Relaxed structures: Mg7ZnO8

In Mg7ZnO8, one O atom in 16 (site 1 of 4) was replaced by N, P or S. All runs used one cell of 32 atoms, in which the atoms and the lattice relaxed.

N substituting for O (site 1 of 4) in Mg7ZnO8 (Pmmm), 1 in 16, spin-polarized, relaxed in r2SCAN (VASP):
{"group": "Fmm2", "cell": {"a": 5.941, "b": 16.861, "c": 12.008}, "sites": [["Mg", "8b", 0.25, 0.25, 0.2501], ["Mg", "8c", 0, 0.125, 0.1251], ["Mg", "8c", 0, 0.1259, 0.8747], ["Mg", "8c", 0, 0.1259, 0.3751], ["Mg", "8c", 0, 0.1261, 0.625], ["Mg", "8d", 0.25, 0, 0.4963], ["Mg", "8d", 0.25, 0, 0.7536], ["N", "4a", 0, 0, 0.6249], ["O", "4a", 0, 0, 0.1251], ["O", "4a", 0, 0, 0.3728], ["O", "4a", 0, 0, 0.877], ["O", "8c", 0, 0.2499, 0.1281], ["O", "8c", 0, 0.25, 0.8719], ["O", "16e", 0.2487, 0.1243, 0.9993], ["O", "16e", 0.2488, 0.1255, 0.2508], ["Zn", "8b", 0.25, 0.25, 0.5]]}

N substituting for O (site 1 of 4) in Mg7ZnO8 (Pmmm), 1 in 16, spin-polarized, relaxed in PBEsol (VASP):
{"group": "Fmm2", "cell": {"a": 5.964, "b": 16.909, "c": 12.018}, "sites": [["Mg", "8b", 0.25, 0.25, 0.2501], ["Mg", "8c", 0, 0.1252, 0.1251], ["Mg", "8c", 0, 0.1257, 0.8748], ["Mg", "8c", 0, 0.1257, 0.3752], ["Mg", "8c", 0, 0.1262, 0.6249], ["Mg", "8d", 0.2492, 0, 0.7522], ["Mg", "8d", 0.2492, 0, 0.4976], ["N", "4a", 0, 0, 0.6247], ["O", "4a", 0, 0, 0.1249], ["O", "4a", 0, 0, 0.3726], ["O", "4a", 0, 0, 0.8774], ["O", "8c", 0, 0.2499, 0.1278], ["O", "8c", 0, 0.25, 0.3722], ["O", "16e", 0.2489, 0.1258, 0.2507], ["O", "16e", 0.249, 0.1248, 0.9995], ["Zn", "8b", 0.25, 0.25, 0.4998]]}

P substituting for O (site 1 of 4) in Mg7ZnO8 (Pmmm), 1 in 16, spin-polarized, relaxed in r2SCAN (VASP):
{"group": "Fmm2", "cell": {"a": 6.057, "b": 17.143, "c": 12.284}, "sites": [["Mg", "8b", 0.25, 0.25, 0.248], ["Mg", "8c", 0, 0.1254, 0.8744], ["Mg", "8c", 0, 0.1286, 0.1274], ["Mg", "8c", 0, 0.1288, 0.6235], ["Mg", "8c", 0, 0.1372, 0.3757], ["Mg", "8d", 0.2339, 0, 0.739], ["Mg", "8d", 0.234, 0, 0.0109], ["O", "4a", 0, 0, 0.1221], ["O", "4a", 0, 0, 0.6275], ["O", "4a", 0, 0, 0.8753], ["O", "8c", 0, 0.2476, 0.8706], ["O", "8c", 0, 0.2499, 0.1284], ["O", "16e", 0.2452, 0.128, 0.7466], ["O", "16e", 0.2453, 0.1279, 0.003], ["P", "4a", 0, 0, 0.375], ["Zn", "8b", 0.25, 0.25, 0.0028]]}

P substituting for O (site 1 of 4) in Mg7ZnO8 (Pmmm), 1 in 16, spin-polarized, relaxed in PBEsol (VASP):
{"group": "Fmm2", "cell": {"a": 6.077, "b": 17.196, "c": 12.297}, "sites": [["Mg", "8b", 0.25, 0.25, 0.252], ["Mg", "8c", 0, 0.1253, 0.1255], ["Mg", "8c", 0, 0.1284, 0.8725], ["Mg", "8c", 0, 0.1286, 0.3768], ["Mg", "8c", 0, 0.1377, 0.624], ["Mg", "8d", 0.2333, 0, 0.2602], ["Mg", "8d", 0.2334, 0, 0.9898], ["O", "4a", 0, 0, 0.1246], ["O", "4a", 0, 0, 0.3726], ["O", "4a", 0, 0, 0.8779], ["O", "8c", 0, 0.2472, 0.1292], ["O", "8c", 0, 0.2499, 0.8719], ["O", "16e", 0.2458, 0.1281, 0.2531], ["O", "16e", 0.2459, 0.1281, 0.9974], ["P", "4a", 0, 0, 0.6249], ["Zn", "8b", 0.25, 0.25, 0.4971]]}

S substituting for O (site 1 of 4) in Mg7ZnO8 (Pmmm), 1 in 16, relaxed in r2SCAN (VASP):
{"group": "Fmm2", "cell": {"a": 6.074, "b": 17.073, "c": 12.134}, "sites": [["Mg", "8b", 0.25, 0.25, 0.2518], ["Mg", "8c", 0, 0.1254, 0.1254], ["Mg", "8c", 0, 0.1277, 0.873], ["Mg", "8c", 0, 0.1279, 0.3764], ["Mg", "8c", 0, 0.1357, 0.6247], ["Mg", "8d", 0.2316, 0, 0.9924], ["Mg", "8d", 0.2317, 0, 0.2576], ["O", "4a", 0, 0, 0.1249], ["O", "4a", 0, 0, 0.3743], ["O", "4a", 0, 0, 0.8759], ["O", "8c", 0, 0.2481, 0.1289], ["O", "8c", 0, 0.2499, 0.8718], ["O", "16e", 0.2464, 0.1267, 0.9978], ["O", "16e", 0.2465, 0.1274, 0.2524], ["S", "4a", 0, 0, 0.6249], ["Zn", "8b", 0.25, 0.25, 0.4976]]}

S substituting for O (site 1 of 4) in Mg7ZnO8 (Pmmm), 1 in 16, relaxed in PBEsol (VASP):
{"group": "Fmm2", "cell": {"a": 6.09, "b": 17.112, "c": 12.161}, "sites": [["Mg", "8b", 0.25, 0.25, 0.2518], ["Mg", "8c", 0, 0.1255, 0.1253], ["Mg", "8c", 0, 0.1278, 0.873], ["Mg", "8c", 0, 0.1279, 0.3767], ["Mg", "8c", 0, 0.1359, 0.6243], ["Mg", "8d", 0.2316, 0, 0.9923], ["Mg", "8d", 0.2317, 0, 0.2576], ["O", "4a", 0, 0, 0.1248], ["O", "4a", 0, 0, 0.3747], ["O", "4a", 0, 0, 0.8756], ["O", "8c", 0, 0.2478, 0.1287], ["O", "8c", 0, 0.2499, 0.8721], ["O", "16e", 0.2466, 0.1268, 0.9979], ["O", "16e", 0.2466, 0.1273, 0.2523], ["S", "4a", 0, 0, 0.6249], ["Zn", "8b", 0.25, 0.25, 0.4977]]}
